Relaxed structures: In5GaP4As2

One point defect at a time was put into In5GaP4As2: As vacancy; In vacancy (next to 4 As). The perfect cell has 24 atoms. Its lattice was held, and the atoms relaxed.

A neutral As vacancy in In5GaP4As2 (P-4m2), 24-atom cell, relaxed in r2SCAN (our DFT code):
23
Lattice="4.165 4.165 0 -4.165 4.165 0 0 4.165 17.7431" pbc="T T T"
Ga -0.085 4.172 0.032
Ga 4.08 4.151 0.032
P -0.111 2.079 1.304
P -0.135 6.244 1.338
In 1.973 6.244 2.826
In -2.254 6.244 2.881
P -2.338 4.127 4.375
P 1.827 4.195 4.375
In -0.283 4.282 5.919
In -0.283 8.205 5.919
As 0.119 2.079 7.317
In -1.443 6.244 8.108
In 2.626 6.244 9.301
As -1.962 4.42 10.259
As -1.962 8.067 10.259
In 0.095 4.163 11.919
In 0.095 8.325 11.919
P 0.056 6.244 13.436
P 0.007 10.409 13.435
In -2.073 6.244 14.936
In 2.095 6.244 14.98
P -2.144 8.315 16.478
P 2.021 8.337 16.478

A neutral As vacancy in In5GaP4As2 (P-4m2), 24-atom cell, relaxed in PBEsol (our DFT code):
23
Lattice="4.1498 4.1498 0 -4.1498 4.1498 0 0 4.1498 17.6496" pbc="T T T"
Ga 4.068 4.134 0.032
Ga -0.082 4.158 0.032
P -0.106 2.071 1.297
P -0.13 6.221 1.336
In 1.975 6.221 2.811
In -2.24 6.221 2.865
P -2.321 4.114 4.353
P 1.829 4.178 4.353
In -0.268 4.261 5.883
In -0.268 8.181 5.883
As 0.137 2.071 7.298
In -1.399 6.221 8.068
In 2.595 6.221 9.264
As -1.976 4.428 10.195
As -1.976 8.014 10.195
In 0.073 4.144 11.853
In 0.073 8.298 11.853
P 0.05 6.221 13.362
P -0.001 10.371 13.365
In -2.067 6.221 14.854
In 2.081 6.221 14.902
P -2.138 8.284 16.391
P 2.012 8.308 16.391

A neutral As vacancy in In5GaP4As2 (P-4m2), 24-atom cell, relaxed in LDA (CP2K):
23
Lattice="4.1233 4.1233 0 -4.1233 4.1233 0 0 4.1233 17.5394" pbc="T T T"
Ga -0.08 4.133 0.033
Ga 4.043 4.107 0.033
P -0.105 2.058 1.29
P -0.129 6.181 1.332
In 1.964 6.181 2.798
In -2.228 6.181 2.853
P -2.309 4.087 4.332
P 1.814 4.153 4.332
In -0.27 4.238 5.855
In -0.27 8.124 5.855
As 0.139 2.058 7.258
In -1.379 6.181 8.006
In 2.566 6.181 9.203
As -1.962 4.407 10.125
As -1.962 7.956 10.125
In 0.074 4.113 11.772
In 0.074 8.249 11.772
P 0.051 6.181 13.271
P -0.001 10.304 13.28
In -2.052 6.181 14.757
In 2.066 6.181 14.807
P -2.123 8.23 16.288
P 2 8.255 16.288

A neutral In vacancy (next to 4 As) in In5GaP4As2 (P-4m2), 24-atom cell, relaxed in r2SCAN (our DFT code):
{"group": "I-42m", "cell": {"a": 5.89, "c": 35.486}, "sites": [["As", "8i", 0.2308, 0.2308, 0.9588], ["Ga", "4d", 0, 0.5, 0.25], ["In", "2b", 0, 0, 0.5], ["In", "4e", 0, 0, 0.1712], ["In", "4e", 0, 0, 0.3283], ["In", "8h", 0, 0.5, 0.0865], ["P", "8i", 0.2486, 0.2486, 0.6296], ["P", "8i", 0.2494, 0.2494, 0.7859]]}

A neutral In vacancy (next to 4 As) in In5GaP4As2 (P-4m2), 24-atom cell, relaxed in PBEsol (our DFT code):
{"group": "I-42m", "cell": {"a": 5.869, "c": 35.299}, "sites": [["As", "8i", 0.2016, 0.2016, 0.9648], ["Ga", "4d", 0, 0.5, 0.25], ["In", "2b", 0, 0, 0.5], ["In", "4e", 0, 0, 0.1689], ["In", "4e", 0, 0, 0.3291], ["In", "8h", 0, 0.5, 0.083], ["P", "8i", 0.2455, 0.2455, 0.6267], ["P", "8i", 0.2479, 0.2479, 0.7868]]}

A neutral In vacancy (next to 4 As) in In5GaP4As2 (P-4m2), 24-atom cell, relaxed in LDA (CP2K):
{"group": "I-42m", "cell": {"a": 5.831, "c": 35.079}, "sites": [["As", "8i", 0.2004, 0.2004, 0.965], ["Ga", "4d", 0, 0.5, 0.25], ["In", "2b", 0, 0, 0.5], ["In", "4e", 0, 0, 0.1687], ["In", "4e", 0, 0, 0.3292], ["In", "8h", 0, 0.5, 0.0828], ["P", "8i", 0.2453, 0.2453, 0.6266], ["P", "8i", 0.2478, 0.2478, 0.7868]]}
